Relaxed structures: Sr2PbSnO6

In Sr2PbSnO6, one Pb atom in 4 was replaced by Sb or Bi. All runs used one cell of 40 atoms, in which the atoms and the lattice relaxed.

Sr2PbSnO6 (P21/c), relaxed in r2SCAN (our DFT code):
{"group": "P2_1/c", "cell": {"a": 5.8, "b": 5.871, "c": 10.059, "beta": 125.14}, "sites": [["O", "4e", 0.1729, 0.0255, 0.2565], ["O", "4e", 0.2575, 0.703, 0.0432], ["O", "4e", 0.3442, 0.2154, 0.0451], ["Pb", "2a", 0, 0, 0], ["Sn", "2d", 0.5, 0, 0.5], ["Sr", "4e", 0.2594, 0.0404, 0.7501]]}

Sr2PbSnO6 (P21/c), relaxed in PBEsol (our DFT code):
{"group": "P2_1/c", "cell": {"a": 5.783, "b": 5.882, "c": 10.036, "beta": 125.11}, "sites": [["O", "4e", 0.1665, 0.0304, 0.2566], ["O", "4e", 0.258, 0.7008, 0.0464], ["O", "4e", 0.3506, 0.2135, 0.0488], ["Pb", "2a", 0, 0, 0], ["Sn", "2d", 0.5, 0, 0.5], ["Sr", "4e", 0.2612, 0.0449, 0.7501]]}

Sr2PbSnO6 (P21/c), relaxed in r2SCAN+SOC (our DFT code):
{"group": "P2_1/c", "cell": {"a": 5.798, "b": 5.869, "c": 10.056, "beta": 125.14}, "sites": [["O", "4e", 0.173, 0.0253, 0.2565], ["O", "4e", 0.2573, 0.703, 0.0432], ["O", "4e", 0.3442, 0.2153, 0.045], ["Pb", "2a", 0, 0, 0], ["Sn", "2d", 0.5, 0, 0.5], ["Sr", "4e", 0.2594, 0.0404, 0.7501]]}

Sr2PbSnO6 (P21/c), relaxed in WC (SIESTA):
{"group": "P2_1/c", "cell": {"a": 5.818, "b": 5.958, "c": 10.093, "beta": 125.16}, "sites": [["O", "4e", 0.1594, 0.0377, 0.2569], ["O", "4e", 0.2591, 0.6985, 0.0499], ["O", "4e", 0.3577, 0.2122, 0.0532], ["Pb", "2a", 0, 0, 0], ["Sn", "2d", 0.5, 0, 0.5], ["Sr", "4e", 0.2629, 0.0496, 0.7499]]}

Sb substituting for Pb in Sr2PbSnO6 (P21/c), 1 in 4, relaxed in r2SCAN (our DFT code):
{"group": "P-1", "cell": {"a": 8.24, "b": 8.246, "c": 10.055, "alpha": 113.9, "beta": 113.9, "gamma": 90.52}, "sites": [["O", "2i", 0.0093, 0.2177, 0.4535], ["O", "2i", 0.0317, 0.7333, 0.0481], ["O", "2i", 0.1002, 0.5763, 0.7587], ["O", "2i", 0.165, 0.1529, 0.7409], ["O", "2i", 0.19, 0.9741, 0.9666], ["O", "2i", 0.2414, 0.9486, 0.464], ["O", "2i", 0.2874, 0.5604, 0.553], ["O", "2i", 0.3175, 0.5323, 0.0488], ["O", "2i", 0.3212, 0.3558, 0.261], ["O", "2i", 0.4079, 0.927, 0.2613], ["O", "2i", 0.4761, 0.7781, 0.9673], ["O", "2i", 0.4845, 0.2586, 0.5382], ["Pb", "1g", 0, 0.5, 0.5], ["Pb", "2i", 0.2497, 0.2524, 0.0022], ["Sb", "1f", 0.5, 0, 0.5], ["Sn", "1b", 0, 0, 0.5], ["Sn", "1h", 0.5, 0.5, 0.5], ["Sn", "2i", 0.2515, 0.7502, 0.0039], ["Sr", "2i", 0.1368, 0.1007, 0.2477], ["Sr", "2i", 0.1477, 0.615, 0.2537], ["Sr", "2i", 0.3528, 0.8927, 0.7536], ["Sr", "2i", 0.3586, 0.3957, 0.7486]]}

Sb substituting for Pb in Sr2PbSnO6 (P21/c), 1 in 4, relaxed in PBEsol (our DFT code):
{"group": "P-1", "cell": {"a": 8.232, "b": 8.24, "c": 10.031, "alpha": 113.81, "beta": 113.84, "gamma": 90.78}, "sites": [["O", "2i", 0.0103, 0.2163, 0.4498], ["O", "2i", 0.0329, 0.7331, 0.0513], ["O", "2i", 0.0993, 0.5698, 0.7583], ["O", "2i", 0.1708, 0.1535, 0.7412], ["O", "2i", 0.1856, 0.972, 0.9628], ["O", "2i", 0.239, 0.9438, 0.4605], ["O", "2i", 0.2894, 0.5648, 0.5571], ["O", "2i", 0.3157, 0.3546, 0.261], ["O", "2i", 0.3211, 0.5341, 0.0524], ["O", "2i", 0.409, 0.9317, 0.2607], ["O", "2i", 0.4747, 0.7793, 0.9641], ["O", "2i", 0.4834, 0.2606, 0.5417], ["Pb", "1g", 0, 0.5, 0.5], ["Pb", "2i", 0.2499, 0.2523, 0.0024], ["Sb", "1f", 0.5, 0, 0.5], ["Sn", "1b", 0, 0, 0.5], ["Sn", "1h", 0.5, 0.5, 0.5], ["Sn", "2i", 0.2512, 0.7497, 0.0032], ["Sr", "2i", 0.1385, 0.0971, 0.2476], ["Sr", "2i", 0.1512, 0.6138, 0.2537], ["Sr", "2i", 0.3497, 0.8947, 0.7538], ["Sr", "2i", 0.3573, 0.3983, 0.7484]]}

Sb substituting for Pb in Sr2PbSnO6 (P21/c), 1 in 4, relaxed in r2SCAN+SOC (our DFT code):
{"group": "P-1", "cell": {"a": 8.238, "b": 8.244, "c": 10.053, "alpha": 113.91, "beta": 113.91, "gamma": 90.51}, "sites": [["O", "2i", 0.0093, 0.2177, 0.4535], ["O", "2i", 0.0316, 0.7332, 0.048], ["O", "2i", 0.1002, 0.5764, 0.7586], ["O", "2i", 0.1649, 0.1531, 0.741], ["O", "2i", 0.19, 0.9742, 0.9665], ["O", "2i", 0.2414, 0.9486, 0.4639], ["O", "2i", 0.2872, 0.5604, 0.553], ["O", "2i", 0.3175, 0.5323, 0.0488], ["O", "2i", 0.3211, 0.3556, 0.2609], ["O", "2i", 0.4081, 0.9268, 0.2612], ["O", "2i", 0.4761, 0.7781, 0.9672], ["O", "2i", 0.4845, 0.2586, 0.5382], ["Pb", "1g", 0, 0.5, 0.5], ["Pb", "2i", 0.2497, 0.2525, 0.0023], ["Sb", "1f", 0.5, 0, 0.5], ["Sn", "1b", 0, 0, 0.5], ["Sn", "1h", 0.5, 0.5, 0.5], ["Sn", "2i", 0.2516, 0.7502, 0.0039], ["Sr", "2i", 0.1366, 0.1007, 0.2476], ["Sr", "2i", 0.1475, 0.6148, 0.2537], ["Sr", "2i", 0.3527, 0.8927, 0.7537], ["Sr", "2i", 0.3585, 0.3956, 0.7485]]}

Sb substituting for Pb in Sr2PbSnO6 (P21/c), 1 in 4, relaxed in WC (SIESTA):
{"group": "P-1", "cell": {"a": 8.302, "b": 8.314, "c": 10.086, "alpha": 113.74, "beta": 113.77, "gamma": 91.14}, "sites": [["O", "2i", 0.012, 0.2149, 0.4462], ["O", "2i", 0.0343, 0.733, 0.0547], ["O", "2i", 0.0994, 0.5615, 0.7582], ["O", "2i", 0.1772, 0.1531, 0.7416], ["O", "2i", 0.181, 0.9694, 0.9587], ["O", "2i", 0.2356, 0.9381, 0.4569], ["O", "2i", 0.2926, 0.57, 0.5627], ["O", "2i", 0.3077, 0.3543, 0.2616], ["O", "2i", 0.3247, 0.5365, 0.0568], ["O", "2i", 0.4088, 0.9372, 0.2592], ["O", "2i", 0.4734, 0.7812, 0.9612], ["O", "2i", 0.4818, 0.2635, 0.5457], ["Pb", "1g", 0, 0.5, 0.5], ["Pb", "2i", 0.2504, 0.2524, 0.0035], ["Sb", "1f", 0.5, 0, 0.5], ["Sn", "1b", 0, 0, 0.5], ["Sn", "1h", 0.5, 0.5, 0.5], ["Sn", "2i", 0.2505, 0.7489, 0.0022], ["Sr", "2i", 0.1402, 0.0927, 0.2476], ["Sr", "2i", 0.1547, 0.6127, 0.2535], ["Sr", "2i", 0.3465, 0.8971, 0.754], ["Sr", "2i", 0.3556, 0.4003, 0.7482]]}

Bi substituting for Pb in Sr2PbSnO6 (P21/c), 1 in 4, relaxed in r2SCAN (our DFT code):
{"group": "P-1", "cell": {"a": 8.275, "b": 8.276, "c": 10.086, "alpha": 113.83, "beta": 113.85, "gamma": 90.73}, "sites": [["Bi", "1f", 0.5, 0, 0.5], ["O", "2i", 0.0308, 0.8141, 0.0458], ["O", "2i", 0.0641, 0.7802, 0.5458], ["O", "2i", 0.075, 0.5994, 0.7572], ["O", "2i", 0.1499, 0.1762, 0.743], ["O", "2i", 0.2227, 0.0192, 0.4566], ["O", "2i", 0.2315, 0.5279, 0.0437], ["O", "2i", 0.2699, 0.9729, 0.9581], ["O", "2i", 0.2779, 0.4814, 0.5439], ["O", "2i", 0.349, 0.3243, 0.257], ["O", "2i", 0.4266, 0.901, 0.2439], ["O", "2i", 0.4363, 0.7205, 0.4547], ["O", "2i", 0.4711, 0.6873, 0.9566], ["Pb", "1g", 0, 0.5, 0.5], ["Pb", "2i", 0.2494, 0.2498, 0.9999], ["Sn", "1b", 0, 0, 0.5], ["Sn", "1h", 0.5, 0.5, 0.5], ["Sn", "2i", 0.2498, 0.7497, 0.9998], ["Sr", "2i", 0.0981, 0.141, 0.2485], ["Sr", "2i", 0.1074, 0.6476, 0.2483], ["Sr", "2i", 0.3902, 0.849, 0.7518], ["Sr", "2i", 0.3989, 0.3626, 0.7527]]}

Bi substituting for Pb in Sr2PbSnO6 (P21/c), 1 in 4, relaxed in PBEsol (our DFT code):
{"group": "P-1", "cell": {"a": 8.268, "b": 8.269, "c": 10.06, "alpha": 113.75, "beta": 113.78, "gamma": 90.99}, "sites": [["Bi", "1f", 0.5, 0, 0.5], ["O", "2i", 0.033, 0.8182, 0.0497], ["O", "2i", 0.0679, 0.7826, 0.5499], ["O", "2i", 0.0693, 0.5988, 0.7573], ["O", "2i", 0.1506, 0.1819, 0.7429], ["O", "2i", 0.2218, 0.0196, 0.4534], ["O", "2i", 0.2308, 0.5293, 0.047], ["O", "2i", 0.2709, 0.9717, 0.9552], ["O", "2i", 0.2796, 0.4814, 0.5476], ["O", "2i", 0.348, 0.319, 0.2571], ["O", "2i", 0.432, 0.902, 0.2442], ["O", "2i", 0.4328, 0.7188, 0.4511], ["O", "2i", 0.4691, 0.6833, 0.9532], ["Pb", "1g", 0, 0.5, 0.5], ["Pb", "2i", 0.2493, 0.2498, 0.9999], ["Sn", "1b", 0, 0, 0.5], ["Sn", "1h", 0.5, 0.5, 0.5], ["Sn", "2i", 0.2497, 0.7498, 0.9999], ["Sr", "2i", 0.0953, 0.1422, 0.2487], ["Sr", "2i", 0.1062, 0.6506, 0.2483], ["Sr", "2i", 0.3916, 0.846, 0.752], ["Sr", "2i", 0.4022, 0.3613, 0.7528]]}

Bi substituting for Pb in Sr2PbSnO6 (P21/c), 1 in 4, relaxed in r2SCAN+SOC (our DFT code):
{"group": "P-1", "cell": {"a": 8.273, "b": 8.274, "c": 10.084, "alpha": 113.83, "beta": 113.85, "gamma": 90.73}, "sites": [["Bi", "1f", 0.5, 0, 0.5], ["O", "2i", 0.0307, 0.814, 0.0458], ["O", "2i", 0.0641, 0.7801, 0.5456], ["O", "2i", 0.0751, 0.5994, 0.7571], ["O", "2i", 0.15, 0.1762, 0.7431], ["O", "2i", 0.2226, 0.0194, 0.4564], ["O", "2i", 0.2314, 0.5278, 0.0436], ["O", "2i", 0.2697, 0.973, 0.958], ["O", "2i", 0.2777, 0.4812, 0.5438], ["O", "2i", 0.349, 0.3243, 0.2569], ["O", "2i", 0.4267, 0.9011, 0.2438], ["O", "2i", 0.436, 0.7202, 0.4545], ["O", "2i", 0.4711, 0.6872, 0.9564], ["Pb", "1g", 0, 0.5, 0.5], ["Pb", "2i", 0.2494, 0.2497, 0], ["Sn", "1b", 0, 0, 0.5], ["Sn", "1h", 0.5, 0.5, 0.5], ["Sn", "2i", 0.2498, 0.7497, 0.9998], ["Sr", "2i", 0.098, 0.141, 0.2485], ["Sr", "2i", 0.1072, 0.6476, 0.2482], ["Sr", "2i", 0.3901, 0.8488, 0.7518], ["Sr", "2i", 0.3989, 0.3625, 0.7526]]}

Bi substituting for Pb in Sr2PbSnO6 (P21/c), 1 in 4, relaxed in WC (SIESTA):
{"group": "P-1", "cell": {"a": 8.345, "b": 8.347, "c": 10.116, "alpha": 113.67, "beta": 113.71, "gamma": 91.4}, "sites": [["Bi", "1f", 0.5, 0, 0.5], ["O", "2i", 0.0358, 0.8224, 0.054], ["O", "2i", 0.0619, 0.5989, 0.7574], ["O", "2i", 0.0727, 0.7848, 0.5533], ["O", "2i", 0.1513, 0.1887, 0.7431], ["O", "2i", 0.2183, 0.0205, 0.4491], ["O", "2i", 0.2295, 0.5305, 0.05], ["O", "2i", 0.2708, 0.9697, 0.9506], ["O", "2i", 0.2809, 0.4798, 0.5508], ["O", "2i", 0.3484, 0.3101, 0.2572], ["O", "2i", 0.4272, 0.7135, 0.445], ["O", "2i", 0.4398, 0.901, 0.2421], ["O", "2i", 0.4659, 0.6784, 0.9477], ["Pb", "1g", 0, 0.5, 0.5], ["Pb", "2i", 0.2495, 0.2497, 0.0003], ["Sn", "1b", 0, 0, 0.5], ["Sn", "1h", 0.5, 0.5, 0.5], ["Sn", "2i", 0.2498, 0.7496, 0.9996], ["Sr", "2i", 0.0918, 0.1435, 0.249], ["Sr", "2i", 0.1042, 0.6543, 0.2481], ["Sr", "2i", 0.3929, 0.8428, 0.7517], ["Sr", "2i", 0.4056, 0.3592, 0.7523]]}
